Relaxed structures: Sc2InHf2N5

Hydrostatic pressure was applied to Sc2InHf2N5. The atoms and the lattice relaxed at each pressure.

Sc2InHf2N5 (R-3m), unstable to distortion according to a learned potential, relaxed in r2SCAN (VASP):
{"group": "R-3m", "cell": {"a": 3.22, "c": 43.29}, "sites": [["Hf", "6c", 0, 0, 0.4075], ["In", "3a", 0, 0, 0], ["N", "3b", 0, 0, 0.5], ["N", "6c", 0, 0, 0.1069], ["N", "6c", 0, 0, 0.2812], ["Sc", "6c", 0, 0, 0.1966]]}

Sc2InHf2N5 (R-3m), at 3 GPa, relaxed in PBE (VASP):
{"group": "R-3m", "cell": {"a": 3.218, "c": 43.012}, "sites": [["Hf", "6c", 0, 0, 0.4073], ["In", "3a", 0, 0, 0], ["N", "3b", 0, 0, 0.5], ["N", "6c", 0, 0, 0.1068], ["N", "6c", 0, 0, 0.282], ["Sc", "6c", 0, 0, 0.1967]]}

Sc2InHf2N5 (R-3m), at 3 GPa, relaxed in r2SCAN (VASP):
{"group": "R-3m", "cell": {"a": 3.204, "c": 42.937}, "sites": [["Hf", "6c", 0, 0, 0.4072], ["In", "3a", 0, 0, 0], ["N", "3b", 0, 0, 0.5], ["N", "6c", 0, 0, 0.1067], ["N", "6c", 0, 0, 0.2818], ["Sc", "6c", 0, 0, 0.1968]]}

Sc2InHf2N5 (R-3m), at 6 GPa, relaxed in PBE (VASP):
{"group": "R-3m", "cell": {"a": 3.202, "c": 42.646}, "sites": [["Hf", "6c", 0, 0, 0.407], ["In", "3a", 0, 0, 0], ["N", "3b", 0, 0, 0.5], ["N", "6c", 0, 0, 0.1066], ["N", "6c", 0, 0, 0.2827], ["Sc", "6c", 0, 0, 0.1968]]}

Sc2InHf2N5 (R-3m), at 6 GPa, relaxed in r2SCAN (VASP):
{"group": "R-3m", "cell": {"a": 3.189, "c": 42.602}, "sites": [["Hf", "6c", 0, 0, 0.4069], ["In", "3a", 0, 0, 0], ["N", "3b", 0, 0, 0.5], ["N", "6c", 0, 0, 0.1065], ["N", "6c", 0, 0, 0.2825], ["Sc", "6c", 0, 0, 0.1969]]}

Sc2InHf2N5 (R-3m), at 12 GPa, relaxed in PBE (VASP):
{"group": "R-3m", "cell": {"a": 3.171, "c": 41.946}, "sites": [["Hf", "6c", 0, 0, 0.4064], ["In", "3a", 0, 0, 0], ["N", "3b", 0, 0, 0.5], ["N", "6c", 0, 0, 0.106], ["N", "6c", 0, 0, 0.2842], ["Sc", "6c", 0, 0, 0.197]]}

Sc2InHf2N5 (R-3m), at 12 GPa, relaxed in r2SCAN (VASP):
{"group": "R-3m", "cell": {"a": 3.16, "c": 41.974}, "sites": [["Hf", "6c", 0, 0, 0.4064], ["In", "3a", 0, 0, 0], ["N", "3b", 0, 0, 0.5], ["N", "6c", 0, 0, 0.106], ["N", "6c", 0, 0, 0.2837], ["Sc", "6c", 0, 0, 0.197]]}
